Relaxed structures: La2Ni4GeSb3

In La2Ni4GeSb3, every Ni atom was replaced by Co, Cu, Ru or Pd. Each began in the structure of La2Ni4GeSb3, and the atoms and the lattice relaxed within its symmetry.

La2Ni4GeSb3 (P-4m2), relaxed in PBEsol (our DFT code):
{"group": "P-4m2", "cell": {"a": 4.372, "c": 9.869}, "sites": [["Ge", "1c", 0.5, 0.5, 0.5], ["La", "2g", 0, 0.5, 0.2493], ["Ni", "1a", 0, 0, 0], ["Ni", "1b", 0.5, 0.5, 0], ["Ni", "2g", 0, 0.5, 0.6163], ["Sb", "1d", 0, 0, 0.5], ["Sb", "2g", 0, 0.5, 0.8707]]}

La2Ni4GeSb3 (P-4m2), relaxed in mBEEF (VASP):
{"group": "P-4m2", "cell": {"a": 4.376, "c": 9.88}, "sites": [["Ge", "1c", 0.5, 0.5, 0.5], ["La", "2g", 0, 0.5, 0.2487], ["Ni", "1a", 0, 0, 0], ["Ni", "1b", 0.5, 0.5, 0], ["Ni", "2g", 0, 0.5, 0.6163], ["Sb", "1d", 0, 0, 0.5], ["Sb", "2g", 0, 0.5, 0.8716]]}

La2Co4GeSb3 (P-4m2), spin-polarized, relaxed in PBEsol (our DFT code):
{"group": "P-4m2", "cell": {"a": 4.321, "c": 9.934}, "sites": [["Co", "1a", 0, 0, 0], ["Co", "1b", 0.5, 0.5, 0], ["Co", "2g", 0, 0.5, 0.6171], ["Ge", "1c", 0.5, 0.5, 0.5], ["La", "2g", 0, 0.5, 0.2544], ["Sb", "1d", 0, 0, 0.5], ["Sb", "2g", 0, 0.5, 0.8686]]}

La2Co4GeSb3 (P-4m2), spin-polarized, relaxed in mBEEF (VASP):
{"group": "P-4m2", "cell": {"a": 4.352, "c": 9.851}, "sites": [["Co", "1a", 0, 0, 0], ["Co", "1b", 0.5, 0.5, 0], ["Co", "2g", 0, 0.5, 0.6146], ["Ge", "1c", 0.5, 0.5, 0.5], ["La", "2g", 0, 0.5, 0.2495], ["Sb", "1d", 0, 0, 0.5], ["Sb", "2g", 0, 0.5, 0.8688]]}

La2Cu4GeSb3 (P-4m2), relaxed in PBEsol (our DFT code):
{"group": "P-4m2", "cell": {"a": 4.429, "c": 10.319}, "sites": [["Cu", "1a", 0, 0, 0], ["Cu", "1b", 0.5, 0.5, 0], ["Cu", "2g", 0, 0.5, 0.6229], ["Ge", "1c", 0.5, 0.5, 0.5], ["La", "2g", 0, 0.5, 0.2514], ["Sb", "1d", 0, 0, 0.5], ["Sb", "2g", 0, 0.5, 0.866]]}

La2Cu4GeSb3 (P-4m2), relaxed in mBEEF (VASP):
{"group": "P-4m2", "cell": {"a": 4.455, "c": 10.332}, "sites": [["Cu", "1a", 0, 0, 0], ["Cu", "1b", 0.5, 0.5, 0], ["Cu", "2g", 0, 0.5, 0.6208], ["Ge", "1c", 0.5, 0.5, 0.5], ["La", "2g", 0, 0.5, 0.2517], ["Sb", "1d", 0, 0, 0.5], ["Sb", "2g", 0, 0.5, 0.8657]]}

La2Ru4GeSb3 (P-4m2), relaxed in PBEsol (our DFT code):
{"group": "P-4m2", "cell": {"a": 4.465, "c": 10.271}, "sites": [["Ge", "1c", 0.5, 0.5, 0.5], ["La", "2g", 0, 0.5, 0.2544], ["Ru", "1a", 0, 0, 0], ["Ru", "1b", 0.5, 0.5, 0], ["Ru", "2g", 0, 0.5, 0.6202], ["Sb", "1d", 0, 0, 0.5], ["Sb", "2g", 0, 0.5, 0.8699]]}

La2Ru4GeSb3 (P-4m2), relaxed in mBEEF (VASP):
{"group": "P-4m2", "cell": {"a": 4.466, "c": 10.255}, "sites": [["Ge", "1c", 0.5, 0.5, 0.5], ["La", "2g", 0, 0.5, 0.2546], ["Ru", "1a", 0, 0, 0], ["Ru", "1b", 0.5, 0.5, 0], ["Ru", "2g", 0, 0.5, 0.6202], ["Sb", "1d", 0, 0, 0.5], ["Sb", "2g", 0, 0.5, 0.8707]]}

La2Pd4GeSb3 (P-4m2), relaxed in PBEsol (our DFT code):
{"group": "P-4m2", "cell": {"a": 4.542, "c": 10.391}, "sites": [["Ge", "1c", 0.5, 0.5, 0.5], ["La", "2g", 0, 0.5, 0.2517], ["Pd", "1a", 0, 0, 0], ["Pd", "1b", 0.5, 0.5, 0], ["Pd", "2g", 0, 0.5, 0.6191], ["Sb", "1d", 0, 0, 0.5], ["Sb", "2g", 0, 0.5, 0.8671]]}

La2Pd4GeSb3 (P-4m2), relaxed in mBEEF (VASP):
{"group": "P-4m2", "cell": {"a": 4.542, "c": 10.418}, "sites": [["Ge", "1c", 0.5, 0.5, 0.5], ["La", "2g", 0, 0.5, 0.2511], ["Pd", "1a", 0, 0, 0], ["Pd", "1b", 0.5, 0.5, 0], ["Pd", "2g", 0, 0.5, 0.6202], ["Sb", "1d", 0, 0, 0.5], ["Sb", "2g", 0, 0.5, 0.8682]]}

La2Ru4GeSb3 (P-4m2), held on the lattice of La2Ni4GeSb3, relaxed in r2SCAN (our DFT code):
{"group": "P-4m2", "cell": {"a": 4.412, "c": 9.967}, "sites": [["Ge", "1c", 0.5, 0.5, 0.5], ["La", "2g", 0, 0.5, 0.2532], ["Ru", "1a", 0, 0, 0], ["Ru", "1b", 0.5, 0.5, 0], ["Ru", "2g", 0, 0.5, 0.6193], ["Sb", "1d", 0, 0, 0.5], ["Sb", "2g", 0, 0.5, 0.8695]]}

La2Ru4GeSb3 (P-4m2), held on the lattice of La2Ni4GeSb3, relaxed in PBEsol (our DFT code):
{"group": "P-4m2", "cell": {"a": 4.372, "c": 9.869}, "sites": [["Ge", "1c", 0.5, 0.5, 0.5], ["La", "2g", 0, 0.5, 0.2526], ["Ru", "1a", 0, 0, 0], ["Ru", "1b", 0.5, 0.5, 0], ["Ru", "2g", 0, 0.5, 0.6191], ["Sb", "1d", 0, 0, 0.5], ["Sb", "2g", 0, 0.5, 0.8687]]}

La2Ru4GeSb3 (P-4m2), held on the lattice of La2Ni4GeSb3, relaxed in mBEEF (VASP):
{"group": "P-4m2", "cell": {"a": 4.377, "c": 9.874}, "sites": [["Ge", "1c", 0.5, 0.5, 0.5], ["La", "2g", 0, 0.5, 0.2529], ["Ru", "1a", 0, 0, 0], ["Ru", "1b", 0.5, 0.5, 0], ["Ru", "2g", 0, 0.5, 0.6192], ["Sb", "1d", 0, 0, 0.5], ["Sb", "2g", 0, 0.5, 0.8693]]}
